Relaxed structures: CoAgIr

Films of CoAgIr with (100) faces were cut to different thicknesses. Each has the bulk's composition, and bare surfaces. Indices refer to the conventional cell of the ordered crystal (Imm2). The in-plane lattice was held at the bulk's, and all atoms relaxed.

The (100) surface of CoAgIr (Imm2), 4.0 Å film, spin-polarized, relaxed in PBEsol (VASP):
9
Lattice="3.5312 0 0 0 8.8444 0 0 0 15.6857" pbc="T T F"
Ag 1.766 4.416 6.364
Ir 1.766 1.707 6.633
Co 1.766 7.169 6.71
Co 0 2.899 7.843
Ir 0 5.938 7.843
Ag 0 8.803 7.843
Co 1.766 7.169 8.976
Ir 1.766 1.707 9.053
Ag 1.766 4.416 9.321

The (100) surface of CoAgIr (Imm2), 5.4 Å film, spin-polarized, relaxed in PBEsol (VASP):
12
Lattice="3.5312 0 0 0 8.8444 0 0 0 17.0286" pbc="T T F"
Ag 1.766 4.445 6.368
Ir 1.766 1.781 6.668
Co 1.766 7.066 6.77
Ag 0 8.779 7.599
Co 0 2.964 7.801
Ir 0 5.92 7.833
Ir 1.766 1.498 9.196
Co 1.766 7.386 9.228
Ag 1.766 4.357 9.43
Co 0 2.644 10.258
Ir 0 6.204 10.36
Ag 0 0.023 10.661

The (100) surface of CoAgIr (Imm2), 6.7 Å film, spin-polarized, relaxed in PBEsol (VASP):
15
Lattice="3.5312 0 0 0 8.8444 0 0 0 18.3714" pbc="T T F"
Ag 1.766 4.428 6.327
Ir 1.766 1.709 6.669
Co 1.766 7.164 6.729
Co 0 2.882 7.778
Ir 0 5.987 7.782
Ag 0 8.796 7.77
Ir 1.766 1.701 9.186
Ag 1.766 4.393 9.186
Co 1.766 7.151 9.186
Co 0 2.882 10.593
Ir 0 5.987 10.589
Ag 0 8.796 10.602
Co 1.766 7.164 11.642
Ir 1.766 1.709 11.702
Ag 1.766 4.428 12.045
